Crystal record: CoNi3 (Pmmn)

The starting structure is a calculated one from the Alexandria database (agm003264620).

We optimised the atoms and lattice with plane-wave PBEsol in Quantum ESPRESSO, keeping the symmetry. We then ran LDA (VASP) on the result. For comparison we relaxed it with the machine-learned potential SevenNet-l3i5 and r2SCAN (VASP).

Computing times, on virtual CPUs of a shared Intel Xeon server
Method | k-points | One run
PBEsol (Quantum ESPRESSO) | 9×8×9 | 3.4 min on 16 CPUs
LDA (VASP) | 9×8×9 | not given
OFR2 (VASP) | 9×8×9 | not given
r2SCAN (VASP) | 9×8×9 | not given
SevenNet-l3i5 | n/a | under 1 s on 1 CPU
PBEsol+DMFT (w2dynamics) | 10×8×8 | not given
One run is the wall time to compute the 8-atom cell from scratch, at fixed geometry with those k-points, plus any analysis of its bands, orbitals and charges, which differs between methods. DMFT's k-points and times are for primitive cells, which can have fewer atoms, and one run covers its bands and all the iterations of its loop.

The density of states is a broadened average over interpolated bands, and can be 20% or more from the value at the Fermi level itself. The spins were started parallel, and another order may lie lower.

{"space_group": "Pmmn (No. 59, origin choice 1)", "abc_angstrom": [3.99, 4.903, 4.255], "angles": [90, 90, 90], "sites": [["Co", "2a", 0, 0, 0.834], ["Ni", "2b", 0.5, 0, 0.1632], ["Ni", "4e", 0, 0.2496, 0.3348]]}

At 0 K, SevenNet-l3i5 finds no imaginary vibration in a supercell of 64 atoms.

Formation energy (eV/atom): PBEsol gives 0.006, SevenNet-l3i5 gives 0.006
Spin moment per atom (μB): PBEsol gives 0.95, r2SCAN gives 1.01, LDA gives 0.87
Volume per atom (Å³): PBEsol gives 10.40, SevenNet-l3i5 gives 10.86, r2SCAN gives 10.57
Bulk modulus (GPa): SevenNet-l3i5 gives 218
Density of states at E_F (states/eV per atom): PBEsol gives 1.28, r2SCAN gives 1.13, LDA gives 1.36

It has no band gap in PBEsol, and the states at the Fermi level are mainly Ni d and Co d. Dynamical mean-field theory (PBEsol+DMFT in w2dynamics; U = 7.3 eV and J = 0.88 eV on Co d; U = 8.5 eV and J = 0.93 eV on Ni d) describes the paramagnet at 600 K. Such results depend on U and J. The paramagnet is a metal whose quasiparticles are damped, so its mass enhancement is rough. It has a mass enhancement of 2.5 and unscreened d moments of up to 1.2 μB.

A sample of this composition has been made, with a cell that fits Fm-3m (Evdokimenko et al., 2022).